Computed properties of Hf2CoGe (P21/m)

The starting structure is a calculated one, made by putting other elements into a structure from the Materials Project or the Crystallography Open Database and relaxing it with the learned potential PET-OMat.

The geometry is from r2SCAN (our DFT code, 500 eV cutoff) under symmetry constraints. Values from the hybrid HSE06 (our DFT code) and PBEsol (our DFT code) follow a separate relaxation.

Computing times, on virtual CPUs of a shared AMD EPYC server
Method | k-points | One run
r2SCAN (our DFT code) | 8×10×6 | 99 s on 2 CPUs
r2SCAN (GPAW) | 8×10×6 | not given
PBEsol (our DFT code) | 8×10×6 | 98 s on 1 CPU
r2SCAN (our DFT code, second run) | 8×10×6 | 76 s on 2 CPUs
HSE06 (our DFT code) | 7×8×5 | 89 s on 8 CPUs
HISS (our DFT code) | 7×8×5 | 92 s on 8 CPUs
One run is the wall time to compute the 8-atom cell from scratch, at fixed geometry with those k-points, plus any analysis of its bands, orbitals and charges, which differs between methods.

The properties listed below are for a state with no moment on Co. HSE06 tends to make a metal's bands too wide and its moments too large, so a GGA is often nearer to measurement. The density of states is a broadened average over interpolated bands, and can be 20% or more from the value at the Fermi level itself.

Property | Method and value
Formation energy (eV/atom) | r2SCAN gives −0.557, HSE06 gives −0.465, PBEsol gives −0.623
Volume per atom (Å³) | r2SCAN gives 17.22, HSE06 gives 17.31, PBEsol gives 16.83
Density of states at E_F (states/eV per atom) | r2SCAN gives 0.82, HSE06 gives 0.60, PBEsol gives 0.91
Highest phonon at Γ (cm⁻¹) | PBEsol gives 243

It has no band gap in r2SCAN, and the states at the Fermi level are mainly Hf d and Co d. It has none in HSE06 or HISS either.

At 0 K, PBEsol finds no imaginary vibration at the zone centre, though the machine-learned potential SevenNet-0 finds a vibration that is very soft or unstable.

data_Hf2CoGe
_symmetry_space_group_name_H-M 'P21/m'
_symmetry_Int_Tables_number 11
_cell_length_a 5.329
_cell_length_b 3.718
_cell_length_c 7.408
_cell_angle_alpha 90
_cell_angle_beta 110.18
_cell_angle_gamma 90
loop_
_atom_site_label
_atom_site_fract_x
_atom_site_fract_y
_atom_site_fract_z
Co1 0.8727 0.25 0.2123
Ge1 0.3754 0.25 0.7105
Hf1 0.184 0.75 0.4089
Hf2 0.2594 0.25 0.0571